Relaxed structures: TaOCl2Br

One point defect at a time was put into TaOCl2Br: O vacancy; Br vacancy; Ta vacancy. The perfect cell has 30 atoms. Its lattice was held, and the atoms relaxed.

TaOCl2Br (C2/m), relaxed in r2SCAN+D3(BJ):
{"group": "C2/m", "cell": {"a": 13.096, "b": 3.802, "c": 11.336, "beta": 121.27}, "sites": [["Br", "4i", 0.158, 0.5, 0.6997], ["Cl", "4i", 0.1013, 0, 0.9557], ["Cl", "4i", 0.1126, 0, 0.3861], ["O", "4i", 0.1131, 0.5, 0.1725], ["Ta", "4i", 0.1267, 0, 0.1942]]}

TaOCl2Br (C2/m), relaxed in rVV10:
{"group": "C2/m", "cell": {"a": 12.931, "b": 3.847, "c": 11.207, "beta": 120.54}, "sites": [["Br", "4i", 0.1521, 0.5, 0.6973], ["Cl", "4i", 0.1037, 0, 0.9535], ["Cl", "4i", 0.1138, 0, 0.393], ["O", "4i", 0.1152, 0.5, 0.1756], ["Ta", "4i", 0.1287, 0, 0.1966]]}

TaOCl2Br (C2/m), relaxed in r2SCAN+rVV10:
{"group": "C2/m", "cell": {"a": 12.993, "b": 3.799, "c": 11.259, "beta": 121.16}, "sites": [["Br", "4i", 0.1562, 0.5, 0.6988], ["Cl", "4i", 0.1022, 0, 0.955], ["Cl", "4i", 0.1135, 0, 0.3884], ["O", "4i", 0.113, 0.5, 0.1724], ["Ta", "4i", 0.127, 0, 0.1947]]}

A neutral O vacancy in TaOCl2Br (C2/m), 30-atom cell, spin-polarized, relaxed in r2SCAN+D3(BJ):
29
Lattice="6.5479 -5.7029 -0.0445 6.5479 5.7029 -0.0445 -5.8186 0 9.7282" pbc="T T T"
Cl 11.501 -0.206 0.286
Cl 4.953 2.107 0.33
Cl 4.779 -1.901 0.403
O 6.961 -3.839 1.441
O 6.961 0.037 1.441
Ta 6.999 -1.901 1.606
O 7.014 3.802 1.715
Ta 0.51 0.011 1.902
Ta 7.058 1.89 1.857
Br 9.17 -1.901 2.8
Br 2.7 -3.867 2.906
Br 2.7 0.065 2.906
Cl 5.797 -1.901 3.592
Cl -0.81 0.087 3.736
Cl 5.738 1.814 3.692
Cl 1.489 -1.901 6.015
Cl 8.051 -0.189 5.971
Cl 1.503 2.09 6.015
Br 4.619 -3.711 6.755
Br -1.869 -1.901 6.8
Br 4.619 -0.091 6.755
Ta 6.772 0.083 7.81
Ta 0.225 1.818 7.854
Ta 0.295 -1.901 8.015
O 0.33 -3.84 8.166
O 0.33 0.038 8.166
Cl 2.503 -1.901 9.184
Cl 2.283 2.115 9.219
Cl -4.265 -0.214 9.264

A neutral O vacancy in TaOCl2Br (C2/m), 30-atom cell, spin-polarized, relaxed in rVV10 (doubtful):
29
Lattice="6.4656 -5.7708 -0.005 6.4656 5.7708 -0.005 -5.6872 0 9.6569" pbc="T T T"
Cl 4.812 -1.924 0.439
Cl 11.322 -0.174 0.386
Cl 4.857 2.097 0.391
O 6.927 -3.853 1.595
O 6.927 0.006 1.595
Ta 6.994 -1.924 1.836
O 6.962 3.847 1.781
Ta 0.546 0.007 1.894
Ta 7.012 1.917 1.889
Br 2.775 -3.899 2.914
Br 2.775 0.052 2.914
Br 2.74 3.847 2.928
Cl 5.696 -1.924 3.75
Cl -0.767 0.062 3.79
Cl 5.699 1.861 3.785
Cl 1.563 -1.924 5.883
Cl 7.979 -0.213 5.905
Cl 1.513 2.137 5.91
Br 4.48 -3.744 6.736
Br 4.48 -0.104 6.736
Br 4.538 3.847 6.724
Ta 0.29 -1.924 7.824
Ta 6.678 0.077 7.761
Ta 0.213 1.846 7.766
O 0.343 -3.87 8.033
O 0.343 0.023 8.033
Cl 2.461 -1.924 9.193
Cl -4.125 -0.178 9.18
Cl 2.341 2.102 9.175

A neutral O vacancy in TaOCl2Br (C2/m), 30-atom cell, spin-polarized, relaxed in r2SCAN+rVV10:
29
Lattice="6.4963 -5.6979 -0.0401 6.4963 5.6979 -0.0401 -5.7665 0 9.6697" pbc="T T T"
Cl 11.396 -0.203 0.3
Cl 4.9 2.103 0.34
Cl 4.725 -1.899 0.412
O 6.91 -3.835 1.437
O 6.91 0.037 1.437
Ta 6.951 -1.899 1.605
O 6.963 3.799 1.711
Ta 0.512 0.011 1.897
Ta 7.008 1.888 1.857
Br 2.627 3.799 2.839
Br 2.704 -3.863 2.897
Br 2.704 0.064 2.897
Cl 5.753 -1.899 3.595
Cl -0.798 0.086 3.739
Cl 5.698 1.813 3.699
Cl 7.993 -0.185 5.919
Cl 1.478 -1.899 5.963
Cl 1.496 2.084 5.959
Br 4.564 -3.71 6.711
Br 4.564 -0.088 6.711
Br 4.622 3.799 6.712
Ta 6.72 0.079 7.763
Ta 0.223 1.82 7.803
Ta 0.29 -1.899 7.968
O 0.327 -3.838 8.12
O 0.327 0.039 8.12
Cl 2.504 -1.899 9.127
Cl -4.21 -0.212 9.202
Cl 2.286 2.111 9.162

A neutral Br vacancy in TaOCl2Br (C2/m), 30-atom cell, spin-polarized, relaxed in r2SCAN+D3(BJ):
29
Lattice="6.5479 -5.7029 -0.0445 6.5479 5.7029 -0.0445 -5.8186 0 9.7282" pbc="T T T"
Cl 11.096 0 0.269
Cl 5 -1.861 0.452
Cl 5 1.861 0.452
Ta 0.057 0 1.434
O 7.075 -3.865 1.593
O 7.075 3.865 1.593
O 7.119 0 1.707
Ta 7.136 -1.924 1.843
Ta 7.136 1.924 1.843
Br 2.767 -3.731 2.942
Br 2.767 3.731 2.942
Cl -0.781 0 3.595
Cl 5.813 -1.95 3.688
Cl 5.813 1.95 3.688
Cl 8.048 0 5.912
Cl 1.506 -1.927 5.973
Cl 1.506 1.927 5.973
Br 4.63 0 6.629
Br 4.561 -3.799 6.768
Br 4.561 3.799 6.768
Ta 0.203 -1.905 7.832
Ta 6.786 0 7.827
Ta 0.203 1.905 7.832
O 0.259 0 8.044
O 0.247 -3.795 8.132
O 0.247 3.795 8.132
Cl 2.343 -1.886 9.265
Cl -4.152 0 9.279
Cl 2.343 1.886 9.265

A neutral Br vacancy in TaOCl2Br (C2/m), 30-atom cell, spin-polarized, relaxed in rVV10:
29
Lattice="6.4656 -5.7708 -0.005 6.4656 5.7708 -0.005 -5.6872 0 9.6569" pbc="T T T"
Cl 10.936 0 0.37
Cl 4.895 -1.888 0.497
Cl 4.895 1.888 0.497
Ta 0.079 0 1.479
O 7.014 -3.911 1.664
O 7.014 3.911 1.664
O 7.049 0 1.764
Ta 7.068 -1.944 1.902
Ta 7.068 1.944 1.902
Br 2.803 -3.791 2.985
Br 2.803 3.791 2.985
Cl -0.732 0 3.677
Cl 5.724 -1.962 3.767
Cl 5.724 1.962 3.767
Cl 1.548 -1.942 5.889
Cl 8.011 0 5.86
Cl 1.548 1.942 5.889
Br 4.549 0 6.615
Br 4.486 -3.843 6.741
Br 4.486 3.843 6.741
Ta 0.238 -1.927 7.777
Ta 6.747 0 7.806
Ta 0.238 1.927 7.777
O 0.294 0 7.986
O 0.287 -3.841 8.067
O 0.287 3.841 8.067
Cl 2.414 -1.912 9.225
Cl -4 0 9.202
Cl 2.414 1.912 9.225

A neutral Br vacancy in TaOCl2Br (C2/m), 30-atom cell, spin-polarized, relaxed in r2SCAN+rVV10:
29
Lattice="6.4963 -5.6979 -0.0401 6.4963 5.6979 -0.0401 -5.7665 0 9.6697" pbc="T T T"
Cl 10.993 0 0.286
Cl 4.944 -1.862 0.459
Cl 4.944 1.862 0.459
Ta 0.063 0 1.43
O 7.028 -3.861 1.588
O 7.028 3.861 1.588
O 7.063 0 1.699
Ta 7.084 -1.922 1.842
Ta 7.084 1.922 1.842
Br 2.766 -3.738 2.939
Br 2.766 3.738 2.939
Cl -0.755 0 3.599
Cl 5.767 -1.948 3.691
Cl 5.767 1.948 3.691
Cl 1.5 -1.927 5.92
Cl 7.989 0 5.864
Cl 1.5 1.927 5.92
Br 4.574 0 6.589
Br 4.511 -3.797 6.722
Br 4.511 3.797 6.722
Ta 0.204 -1.904 7.783
Ta 6.732 0 7.784
Ta 0.204 1.904 7.783
O 0.261 0 8
O 0.246 -3.792 8.088
O 0.246 3.792 8.088
Cl 2.346 -1.885 9.207
Cl -4.094 0 9.216
Cl 2.346 1.885 9.207

A neutral Ta vacancy in TaOCl2Br (C2/m), 30-atom cell, spin-polarized, relaxed in r2SCAN+D3(BJ):
29
Lattice="6.5479 -5.7029 -0.0445 6.5479 5.7029 -0.0445 -5.8186 0 9.7282" pbc="T T T"
Cl 11.281 0 0.091
Cl 5.061 -1.95 0.427
Cl 5.061 1.95 0.427
O 7.108 0 1.685
O 7.146 -3.802 1.854
Ta 7.126 -1.908 1.894
Ta 7.126 1.908 1.894
O 7.146 3.802 1.854
Br 0.573 0 1.951
Br 2.807 -3.865 2.951
Br 2.807 3.865 2.951
Cl 5.779 -1.818 3.73
Cl 5.779 1.818 3.73
Cl -0.566 0 3.888
Cl 8.113 0 5.903
Cl 1.633 -1.889 5.964
Cl 1.633 1.889 5.964
Br 4.631 0 6.632
Br -1.885 -1.855 6.797
Br -1.885 1.855 6.797
Ta 0.32 -1.899 7.819
Ta 6.801 0 7.794
Ta 0.32 1.899 7.819
O 0.337 -3.791 7.992
O 0.337 3.791 7.992
O 0.373 0 8.071
Cl 2.383 -1.95 9.309
Cl -4.207 0 9.286
Cl 2.383 1.95 9.309

A neutral Ta vacancy in TaOCl2Br (C2/m), 30-atom cell, spin-polarized, relaxed in rVV10:
29
Lattice="6.4656 -5.7708 -0.005 6.4656 5.7708 -0.005 -5.6872 0 9.6569" pbc="T T T"
Cl 11.092 0 0.202
Cl 4.953 -1.984 0.473
Cl 4.953 1.984 0.473
O 7.023 0 1.721
O 7.16 -3.823 1.943
Ta 7.041 -1.927 1.939
Ta 7.041 1.927 1.939
O 7.16 3.823 1.943
Br 0.669 0 2.01
Br 2.85 -4.013 2.984
Br 2.85 4.013 2.984
Cl 5.669 -1.841 3.792
Cl 5.669 1.841 3.792
Cl -0.548 0 3.991
Cl 1.674 -1.937 5.866
Cl 8.061 0 5.908
Cl 1.674 1.937 5.866
Br 4.542 0 6.593
Br 4.587 -3.904 6.724
Br 4.587 3.904 6.724
Ta 0.361 -1.924 7.753
Ta 6.706 0 7.822
Ta 0.361 1.924 7.753
O 0.357 -3.833 7.942
O 0.357 3.833 7.942
O 0.414 0 8.001
Cl -4.045 0 9.217
Cl 2.451 -1.974 9.256
Cl 2.451 1.974 9.256

A neutral Ta vacancy in TaOCl2Br (C2/m), 30-atom cell, spin-polarized, relaxed in r2SCAN+rVV10:
29
Lattice="6.4963 -5.6979 -0.0401 6.4963 5.6979 -0.0401 -5.7665 0 9.6697" pbc="T T T"
Cl 11.185 0 0.115
Cl 5.007 -1.948 0.432
Cl 5.007 1.948 0.432
O 7.056 0 1.675
O 7.096 -3.798 1.855
Ta 7.075 -1.906 1.892
Ta 7.075 1.906 1.892
O 7.096 3.798 1.855
Br 0.576 0 1.951
Br 2.809 -3.868 2.941
Br 2.809 3.868 2.941
Cl 5.735 -1.812 3.733
Cl 5.735 1.812 3.733
Cl -0.576 0 3.881
Cl 1.623 -1.892 5.904
Cl 8.05 0 5.854
Cl 1.623 1.892 5.904
Br 4.574 0 6.608
Br -1.886 -1.853 6.749
Br -1.886 1.853 6.749
Ta 0.321 -1.897 7.768
Ta 6.753 0 7.755
Ta 0.321 1.897 7.768
O 0.339 -3.787 7.948
O 0.339 3.787 7.948
O 0.378 0 8.023
Cl 2.387 -1.95 9.249
Cl -4.148 0 9.227
Cl 2.387 1.95 9.249
